Relaxed structures: Y3RhZn2

In Y3RhZn2, one Rh atom in 4 was replaced by Co or Pt. All runs used one cell of 24 atoms, in which the atoms and the lattice relaxed.

Co substituting for Rh in Y3RhZn2 (P4/mmm), 1 in 4, spin-polarized, relaxed in r2SCAN (VASP):
{"group": "I4/mmm", "cell": {"a": 7.018, "c": 21.151}, "sites": [["Co", "2b", 0, 0, 0.5], ["Rh", "2a", 0, 0, 0], ["Rh", "4c", 0, 0.5, 0], ["Y", "8f", 0.25, 0.25, 0.25], ["Y", "16m", 0.2494, 0.2494, 0.0779], ["Zn", "4e", 0, 0, 0.166], ["Zn", "4e", 0, 0, 0.3363], ["Zn", "8g", 0, 0.5, 0.1662]]}

Co substituting for Rh in Y3RhZn2 (P4/mmm), 1 in 4, spin-polarized, relaxed in PBEsol (Quantum ESPRESSO):
{"group": "I4/mmm", "cell": {"a": 6.924, "c": 20.831}, "sites": [["Co", "2b", 0, 0, 0.5], ["Rh", "2a", 0, 0, 0], ["Rh", "4c", 0, 0.5, 0], ["Y", "8f", 0.25, 0.25, 0.25], ["Y", "16m", 0.2483, 0.2483, 0.4227], ["Zn", "4e", 0, 0, 0.1653], ["Zn", "4e", 0, 0, 0.3346], ["Zn", "8g", 0, 0.5, 0.1658]]}

Pt substituting for Rh in Y3RhZn2 (P4/mmm), 1 in 4, relaxed in r2SCAN (VASP):
{"group": "I4/mmm", "cell": {"a": 7.026, "c": 21.189}, "sites": [["Pt", "2b", 0, 0, 0.5], ["Rh", "2a", 0, 0, 0], ["Rh", "4c", 0, 0.5, 0], ["Y", "8f", 0.25, 0.25, 0.25], ["Y", "16m", 0.2485, 0.2485, 0.0784], ["Zn", "4e", 0, 0, 0.1667], ["Zn", "4e", 0, 0, 0.3329], ["Zn", "8g", 0, 0.5, 0.1661]]}

Pt substituting for Rh in Y3RhZn2 (P4/mmm), 1 in 4, relaxed in PBEsol (Quantum ESPRESSO):
{"group": "I4/mmm", "cell": {"a": 6.962, "c": 20.818}, "sites": [["Pt", "2b", 0, 0, 0.5], ["Rh", "2a", 0, 0, 0], ["Rh", "4c", 0, 0.5, 0], ["Y", "8f", 0.25, 0.25, 0.25], ["Y", "16m", 0.2485, 0.2485, 0.0785], ["Zn", "4e", 0, 0, 0.1668], ["Zn", "4e", 0, 0, 0.333], ["Zn", "8g", 0, 0.5, 0.1661]]}
